Relaxed structures: Sr2ZnPBi

The amount of Te in Sr2ZnPBi was varied, by putting it in place of one P atom in cells of 30 and 20 atoms. In each cell the atoms and the lattice relaxed.

Sr2ZnPBi (Cmc21), relaxed in vdW-DF3-opt1 (Quantum ESPRESSO):
{"group": "Cmc2_1", "cell": {"a": 4.413, "b": 16.159, "c": 7.873}, "sites": [["Bi", "4a", 0, 0.4155, 0.2862], ["P", "4a", 0, 0.1577, 0.2395], ["Sr", "4a", 0, 0.0285, 0.5001], ["Sr", "4a", 0, 0.2338, 0.8955], ["Zn", "4a", 0, 0.4077, 0.6628]]}

Sr2ZnPBi (Cmc21), relaxed in r2SCAN+D3(BJ)-ATM (our DFT code):
{"group": "Cmc2_1", "cell": {"a": 4.421, "b": 16.341, "c": 7.945}, "sites": [["Bi", "4a", 0, 0.4189, 0.2911], ["P", "4a", 0, 0.158, 0.238], ["Sr", "4a", 0, 0.0307, 0.5019], ["Sr", "4a", 0, 0.2307, 0.8904], ["Zn", "4a", 0, 0.4065, 0.6627]]}

Sr2ZnPBi (Cmc21), relaxed in HSE06 (our DFT code):
{"group": "Cmc2_1", "cell": {"a": 4.442, "b": 16.496, "c": 8.003}, "sites": [["Bi", "4a", 0, 0.4217, 0.294], ["P", "4a", 0, 0.1597, 0.2379], ["Sr", "4a", 0, 0.033, 0.5015], ["Sr", "4a", 0, 0.2279, 0.8874], ["Zn", "4a", 0, 0.4058, 0.6633]]}

Te substituting for P in Sr2ZnPBi (Cmc21), 16.7% Te, relaxed in r2SCAN (our DFT code):
30
Lattice="4.5613 -0.0417 -8.0001 -6.8434 -8.2528 -0.0433 -6.8404 8.2503 0.0435" pbc="T T T"
Sr -0.018 -0.484 -7.959
Zn 2.643 1.428 -6.772
Zn -2.655 1.417 -6.739
Zn -6.835 1.497 -6.662
P -2.194 -5.647 -6.121
Te 0.018 2.632 -6.072
P -4.65 2.601 -6.027
Bi -2.306 -1.261 -5.665
Bi -4.542 6.987 -5.668
Bi -6.834 -1.354 -5.628
Sr -6.856 4.502 -4.933
Sr -2.414 4.535 -4.853
Sr -4.406 -3.74 -4.801
Sr -9.095 0.482 -3.959
Sr 0.005 0.326 -3.852
Sr -4.596 0.457 -3.912
Zn -6.851 -1.629 -2.663
Zn -4.502 6.657 -2.667
Zn -2.323 -1.615 -2.631
P -6.839 5.676 -2.165
P -9.116 -2.607 -2.15
P -4.575 -2.553 -2.061
Bi -11.382 1.331 -1.668
Bi -6.892 1.327 -1.613
Bi -2.257 1.314 -1.64
Sr -4.576 3.78 -1.109
Sr -6.826 -4.495 -0.948
Sr -9.136 3.783 -0.858
Sr -9.199 -0.612 -0.012
Sr -6.746 7.649 0.018

Te substituting for P in Sr2ZnPBi (Cmc21), 16.7% Te, relaxed in PBEsol (our DFT code):
30
Lattice="4.5153 -0.0339 -7.8963 -6.7734 -8.1063 -0.035 -6.7727 8.1057 0.035" pbc="T T T"
Sr -0.013 -0.463 -7.859
Zn 2.577 1.413 -6.673
Zn -2.586 1.403 -6.637
Zn -6.767 1.467 -6.573
P -2.172 -5.556 -6.043
P -4.603 2.548 -5.958
Te 0.016 2.568 -6.024
Bi -6.765 -1.378 -5.567
Bi -2.279 -1.282 -5.608
Bi -4.502 6.821 -5.61
Sr -6.789 4.383 -4.848
Sr -2.392 4.411 -4.771
Sr -4.359 -3.722 -4.713
Sr -4.547 0.444 -3.877
Sr -9.003 0.468 -3.922
Sr 0.004 0.321 -3.817
Zn -6.782 -1.558 -2.624
Zn -2.299 -1.55 -2.605
Zn -4.459 6.586 -2.633
P -9.026 -2.552 -2.112
P -6.773 5.584 -2.133
P -4.525 -2.512 -2.028
Bi -11.268 1.344 -1.671
Bi -6.819 1.32 -1.616
Bi -2.237 1.321 -1.649
Sr -4.533 3.752 -1.09
Sr -6.763 -4.372 -0.904
Sr -9.035 3.759 -0.821
Sr -9.105 -0.573 -0.004
Sr -6.686 7.543 0.017

Te substituting for P in Sr2ZnPBi (Cmc21), 16.7% Te, relaxed in vdW-DF3-opt1 (Quantum ESPRESSO):
30
Lattice="4.535 -0.0378 -7.869 -6.803 -8.1026 -0.0389 -6.8022 8.1019 0.0388" pbc="T T T"
Sr -0.015 -0.44 -7.836
Zn 2.593 1.404 -6.658
Zn -2.601 1.395 -6.619
Zn -6.797 1.456 -6.55
P -2.183 -5.55 -6.009
Te 0.016 2.574 -5.978
P -4.622 2.55 -5.917
Bi -6.793 -1.401 -5.568
Bi -2.291 -1.308 -5.614
Bi -4.521 6.792 -5.616
Sr -6.819 4.37 -4.819
Sr -4.374 -3.738 -4.681
Sr -2.404 4.396 -4.741
Sr -9.044 0.441 -3.915
Sr -4.566 0.419 -3.868
Sr 0.004 0.29 -3.811
Zn -6.811 -1.552 -2.61
Zn -2.313 -1.548 -2.59
Zn -4.475 6.585 -2.616
P -9.063 -2.558 -2.088
P -6.805 5.571 -2.106
P -4.546 -2.515 -2
Bi -2.245 1.343 -1.67
Bi -11.318 1.372 -1.694
Bi -6.851 1.347 -1.638
Sr -4.552 3.756 -1.073
Sr -6.794 -4.36 -0.892
Sr -9.074 3.769 -0.802
Sr -9.149 -0.55 -0.011
Sr -6.708 7.559 0.014

Te substituting for P in Sr2ZnPBi (Cmc21), 16.7% Te, relaxed in r2SCAN+D3(BJ)-ATM (our DFT code):
30
Lattice="4.5425 -0.0407 -7.9482 -6.8146 -8.1929 -0.042 -6.8132 8.1918 0.0419" pbc="T T T"
Sr -0.016 -0.475 -7.908
Zn -2.627 1.409 -6.691
Zn 2.616 1.419 -6.727
Zn -6.808 1.485 -6.62
P -2.188 -5.612 -6.081
P -4.629 2.578 -5.987
Te 0.016 2.608 -6.037
Bi -6.806 -1.364 -5.598
Bi -2.295 -1.273 -5.64
Bi -4.526 6.915 -5.64
Sr -6.83 4.452 -4.89
Sr -4.386 -3.733 -4.762
Sr -2.405 4.484 -4.813
Sr -4.576 0.448 -3.89
Sr -9.058 0.475 -3.937
Sr 0.005 0.32 -3.833
Zn -6.824 -1.602 -2.644
Zn -2.313 -1.591 -2.617
Zn -4.484 6.624 -2.648
P -9.079 -2.585 -2.128
P -6.814 5.637 -2.143
P -4.554 -2.535 -2.043
Bi -11.336 1.34 -1.672
Bi -6.862 1.327 -1.616
Bi -2.248 1.32 -1.647
Sr -4.558 3.765 -1.1
Sr -6.8 -4.444 -0.933
Sr -9.095 3.775 -0.842
Sr -9.162 -0.594 -0.007
Sr -6.721 7.609 0.021

Te substituting for P in Sr2ZnPBi (Cmc21), 25% Te, relaxed in r2SCAN (our DFT code):
20
Lattice="-2.312 8.2679 0.0349 9.2344 -0.0036 0.0059 -4.6228 -0.0339 -8.0095" pbc="T T T"
Sr 2.305 7.774 -7.922
Zn -2.009 1.426 -6.721
Zn 1.986 1.471 -6.741
Te 4.625 2.614 -6.069
P -0.022 2.64 -6.044
Bi -4.597 6.947 -5.643
Bi -0.031 7.03 -5.639
Sr 2.183 4.576 -4.929
Sr -2.203 4.572 -4.817
Sr -0.019 0.48 -3.92
Sr 4.638 0.311 -3.838
Zn 4.661 6.605 -2.638
Zn -0.054 6.69 -2.613
P 2.307 5.671 -2.172
P -2.31 5.716 -2.052
Bi 2.332 1.307 -1.629
Bi 6.906 1.321 -1.617
Sr 0.002 3.799 -1.083
Sr 4.611 3.759 -0.903
Sr 2.305 7.606 0.001

Te substituting for P in Sr2ZnPBi (Cmc21), 25% Te, relaxed in PBEsol (our DFT code):
20
Lattice="-2.2868 8.1306 0.0339 9.1355 -0.003 0.0056 -4.5731 -0.033 -7.9087" pbc="T T T"
Sr 2.283 7.644 -7.825
Zn -2.009 1.398 -6.628
Zn 1.987 1.443 -6.647
P -0.021 2.596 -5.97
Te 4.574 2.557 -6.016
Bi -4.549 6.795 -5.578
Bi -0.028 6.88 -5.575
Sr 2.161 4.463 -4.845
Sr -2.18 4.457 -4.741
Sr -0.018 0.469 -3.881
Sr 4.587 0.307 -3.801
Zn 4.609 6.529 -2.596
Zn -0.049 6.603 -2.583
P 2.284 5.58 -2.138
P -2.285 5.618 -2.026
Bi 2.306 1.31 -1.626
Bi 6.833 1.316 -1.615
Sr 0.002 3.764 -1.069
Sr 4.562 3.728 -0.872
Sr 2.279 7.498 0.006

Te substituting for P in Sr2ZnPBi (Cmc21), 25% Te, relaxed in vdW-DF3-opt1 (Quantum ESPRESSO):
20
Lattice="-2.2973 8.1283 0.0354 9.1762 -0.0034 0.0057 -4.5935 -0.0343 -7.8806" pbc="T T T"
Sr 2.292 7.668 -7.798
Zn -2.016 1.392 -6.608
Zn 1.994 1.439 -6.628
Te 4.594 2.561 -5.97
P -0.023 2.597 -5.934
Bi -4.57 6.768 -5.58
Bi -0.029 6.853 -5.578
Sr 2.169 4.452 -4.822
Sr -2.189 4.446 -4.711
Sr -0.018 0.447 -3.872
Sr 4.607 0.277 -3.792
Zn 4.633 6.53 -2.583
Zn -0.054 6.607 -2.563
P 2.297 5.568 -2.113
P -2.297 5.612 -1.994
Bi 2.317 1.334 -1.649
Bi 6.862 1.341 -1.637
Sr 0.003 3.769 -1.053
Sr 4.58 3.738 -0.859
Sr 2.289 7.518 0.002

Te substituting for P in Sr2ZnPBi (Cmc21), 25% Te, relaxed in r2SCAN+D3(BJ)-ATM (our DFT code):
20
Lattice="-2.3021 8.2117 0.0353 9.1956 -0.0033 0.0059 -4.6034 -0.0343 -7.9564" pbc="T T T"
Sr 2.295 7.723 -7.868
Zn -2.009 1.416 -6.674
Zn 1.987 1.461 -6.694
P -0.021 2.62 -6.001
Te 4.605 2.594 -6.03
Bi -4.578 6.884 -5.611
Bi -0.03 6.967 -5.608
Sr 2.174 4.531 -4.891
Sr -2.194 4.524 -4.779
Sr -0.019 0.472 -3.895
Sr 4.617 0.306 -3.817
Zn 4.641 6.571 -2.617
Zn -0.053 6.651 -2.595
P 2.299 5.631 -2.15
P -2.301 5.676 -2.033
Bi 2.322 1.31 -1.629
Bi 6.877 1.323 -1.618
Sr 0.003 3.781 -1.076
Sr 4.592 3.747 -0.89
Sr 2.296 7.564 0.005
